KLiIBr (R3m)

This crystal was modelled from RbLiClBr (R3m; itself made from LiCl by substitution) by replacing Cl by I, then replacing Rb by K.

The geometry is from PBEsol (our DFT code, 420 eV cutoff) under symmetry constraints. Single-point runs followed with G0W0@PBE (VASP). Values from the machine-learned potential PET-OMat-S follow a separate relaxation.

Computing times, on virtual CPUs of a shared Intel Xeon (Granite Rapids) server
Method | k-points | One run
PBEsol (our DFT code) | 7×7×7 | not given
r2SCAN (GPAW) | 7×7×7 | 7.3 min on 2 CPUs
HSE06@PBE (GPAW) | 4×4×4 | 2.3 min on 2 CPUs
G0W0@PBE (VASP) | 3×3×3 | not given
PET-OMat-S | n/a | under 1 s on 1 CPU
One run is the wall time to compute the 4-atom cell from scratch, at fixed geometry with those k-points, plus any analysis of its bands, orbitals and charges, which differs between methods.

A machine-learned potential finds that this structure, once disturbed, distorts and gains at least 16 meV per atom. The G0W0@PBE gap is rough, as its k-mesh is coarse. Spin-orbit coupling is left out of the properties listed below, though the crystal holds I. The formation energy's elemental references include the Br2 molecule and the I2 molecule.

The crystal is trigonal (R3m). Its primitive cell in POSCAR format:
KLiIBr
1.0
2.1698 3.7583 0
-2.1698 3.7583 0
0 -2.5055 7.4024
Li I Br K
1 1 1 1
Direct
0.9963 0.9963 0.989
0.7343 0.7343 0.203
0.263 0.263 0.7891
0.5063 0.5063 0.519

K has 3 Br at 3.21 and 3 I at 3.43 Å; Li has 3 Br at 2.91 and 3 I at 2.96 Å.

Property | Method and value
Band gap (eV) | PBEsol gives 3.58, G0W0@PBE gives 5.74
Formation energy (eV/atom) | PBEsol gives −1.586, PET-OMat-S gives −1.555
Volume per atom (Å³) | PBEsol gives 30.18, PET-OMat-S gives 32.30
Mean static permittivity | PBEsol gives 10.5
Bulk modulus (GPa) | PBEsol gives 18
Harmonic-mean electron mass (m_e) | PBEsol gives 0.344

In PBEsol the gap is direct; the valence edge is mainly I p; the conduction edge is mainly K s and Li s.

At 0 K, PBEsol finds no imaginary vibration at the zone centre, though PET-OMat-S finds it unstable against strain.